Relaxed structures: ZrHf3O8

In ZrHf3O8, one O atom in 16 (site 3 of 4) was replaced by N, F or Cl. All runs used one cell of 24 atoms, in which the atoms and the lattice relaxed.

N substituting for O (site 3 of 4) in ZrHf3O8 (P2/m), 1 in 16, spin-polarized, relaxed in r2SCAN:
24
Lattice="-4.8628 -3.2349 0.0178 4.8628 -3.2349 -0.0178 -0.0357 -3.2349 9.7273" pbc="T T T"
O -0.899 -3.235 0.938
O 3.914 -3.235 0.929
O 1.506 -4.864 1.446
O 1.506 -1.606 1.446
Hf -2.385 -3.235 2.385
Hf 2.395 -3.235 2.426
O -1.467 -4.87 3.346
O 3.396 -4.834 3.328
N 0.986 -6.47 3.911
O 0.929 -3.235 3.915
Zr 4.809 -4.864 4.879
Zr -0.054 -4.841 4.897
O -1.013 -6.47 5.832
O -1.013 -3.235 5.851
O 1.453 -4.861 6.362
O -3.41 -4.843 6.38
Hf -2.466 -6.47 7.315
Hf 2.388 -6.47 7.321
O -1.527 -8.08 8.264
O -1.527 -4.86 8.264
O -3.962 -6.47 8.782
O 0.905 -6.47 8.774
Hf -0.033 -8.097 9.723
Hf -0.033 -4.843 9.723

N substituting for O (site 3 of 4) in ZrHf3O8 (P2/m), 1 in 16, spin-polarized, relaxed in PBE:
24
Lattice="-4.9021 -3.2499 0.0148 4.9021 -3.2499 -0.0148 -0.0297 -3.2499 9.8043" pbc="T T T"
O -0.91 -3.25 0.946
O 3.945 -3.25 0.938
O 1.515 -4.886 1.464
O 1.515 -1.614 1.464
Hf -2.412 -3.25 2.411
Hf 2.416 -3.25 2.45
O -1.48 -4.892 3.379
O 3.423 -4.857 3.364
N 0.99 -6.5 3.945
O 0.937 -3.25 3.947
Zr -0.045 -4.866 4.932
Zr 4.857 -4.883 4.917
O -1.013 -6.5 5.875
O -1.008 -3.25 5.895
O -3.432 -4.865 6.423
O 1.47 -4.884 6.408
Hf -2.479 -6.5 7.369
Hf 2.416 -6.5 7.373
O -1.533 -8.116 8.326
O -1.533 -4.883 8.326
O -3.988 -6.5 8.848
O 0.921 -6.5 8.844
Hf -0.028 -8.133 9.8
Hf -0.028 -4.867 9.8

F substituting for O (site 3 of 4) in ZrHf3O8 (P2/m), 1 in 16, spin-polarized, relaxed in r2SCAN:
24
Lattice="-4.8835 -3.219 0.0387 4.8835 -3.219 -0.0387 -0.0783 -3.219 9.7761" pbc="T T T"
O -0.923 -3.219 0.945
O 3.94 -3.219 0.913
O 1.495 -4.844 1.466
O 1.495 -1.593 1.466
Hf -2.34 -3.219 2.334
Hf 2.422 -3.219 2.435
O 3.386 -4.844 3.333
O -1.497 -4.813 3.372
F 0.977 -6.438 3.891
O 0.978 -3.219 3.862
Zr -0.09 -4.71 4.953
Zr -0.09 -1.728 4.953
O -1.014 -6.438 5.862
O -1.164 -3.219 5.916
O -3.468 -4.837 6.44
O 1.415 -4.82 6.401
Hf -2.44 -6.438 7.316
Hf 2.315 -6.438 7.377
O -1.574 -8.051 8.328
O -1.574 -4.825 8.328
O 0.846 -6.438 8.834
O -3.995 -6.438 8.852
Hf -0.059 -8.08 9.757
Hf -0.059 -4.796 9.757

F substituting for O (site 3 of 4) in ZrHf3O8 (P2/m), 1 in 16, spin-polarized, relaxed in PBE:
24
Lattice="-4.9249 -3.2357 0.0419 4.9249 -3.2357 -0.0419 -0.0848 -3.2357 9.8539" pbc="T T T"
O 3.975 -3.236 0.919
O -0.929 -3.236 0.954
O 1.51 -4.868 1.478
O 1.51 -1.603 1.478
Hf -2.355 -3.236 2.349
Hf 2.435 -3.236 2.461
O 3.412 -4.869 3.363
O -1.513 -4.838 3.405
F 0.978 -6.471 3.923
O 0.98 -3.236 3.902
Zr -0.097 -4.734 4.993
Zr -0.097 -1.737 4.993
O -1.028 -6.471 5.904
O -1.16 -3.236 5.971
O 1.423 -4.848 6.445
O -3.502 -4.859 6.487
Hf -2.464 -6.471 7.365
Hf 2.328 -6.471 7.434
O -1.594 -8.09 8.392
O -1.594 -4.853 8.392
O -4.039 -6.471 8.924
O 0.85 -6.471 8.902
Hf -0.065 -8.124 9.833
Hf -0.065 -4.819 9.833

Cl substituting for O (site 3 of 4) in ZrHf3O8 (P2/m), 1 in 16, spin-polarized, relaxed in r2SCAN:
24
Lattice="-4.9955 -3.201 0.1607 4.9955 -3.201 -0.1607 -0.325 -3.201 9.9554" pbc="T T T"
O 4.166 -3.201 0.76
O -0.769 -3.201 0.949
O 1.63 -4.795 1.374
O 1.63 -1.607 1.374
Hf -2.236 -3.201 2.238
Hf 2.255 -3.201 2.577
O 3.387 -4.803 3.287
O -1.609 -4.8 3.448
Cl 0.973 -6.402 3.879
O 0.8 -3.201 3.979
Zr 4.642 -4.906 4.981
Zr -0.354 -4.697 5.141
O -1.38 -6.402 6.029
O -1.436 -3.201 6.111
O 1.19 -4.79 6.539
O -3.805 -4.813 6.699
Hf -2.735 -6.402 7.544
Hf 2.134 -6.402 7.501
O -1.818 -8 8.517
O -1.818 -4.804 8.517
O 0.664 -6.402 8.926
O -4.259 -6.402 9.097
Hf -0.242 -8.063 9.897
Hf -0.242 -4.741 9.897

Cl substituting for O (site 3 of 4) in ZrHf3O8 (P2/m), 1 in 16, spin-polarized, relaxed in PBE:
24
Lattice="-5.0528 -3.2084 0.1826 5.0528 -3.2084 -0.1826 -0.3687 -3.2084 10.0687" pbc="T T T"
O 4.262 -3.208 0.705
O -0.783 -3.208 0.961
O 1.646 -4.796 1.397
O 1.646 -1.62 1.397
Hf -2.259 -3.208 2.27
Hf 2.209 -3.208 2.656
O 3.392 -4.808 3.327
O -1.661 -4.817 3.51
Cl 0.945 -6.417 3.906
O 0.751 -3.208 4.042
Zr 4.662 -4.906 5.028
Zr -0.391 -4.719 5.211
O -1.43 -6.417 6.101
O -1.465 -3.208 6.188
O 1.178 -4.806 6.595
O -3.875 -4.819 6.778
Hf -2.797 -6.417 7.635
Hf 2.137 -6.417 7.574
O -1.859 -8.014 8.606
O -1.859 -4.82 8.606
O 0.662 -6.417 9.016
O -4.321 -6.417 9.207
Hf -0.265 -8.081 9.997
Hf -0.265 -4.753 9.997
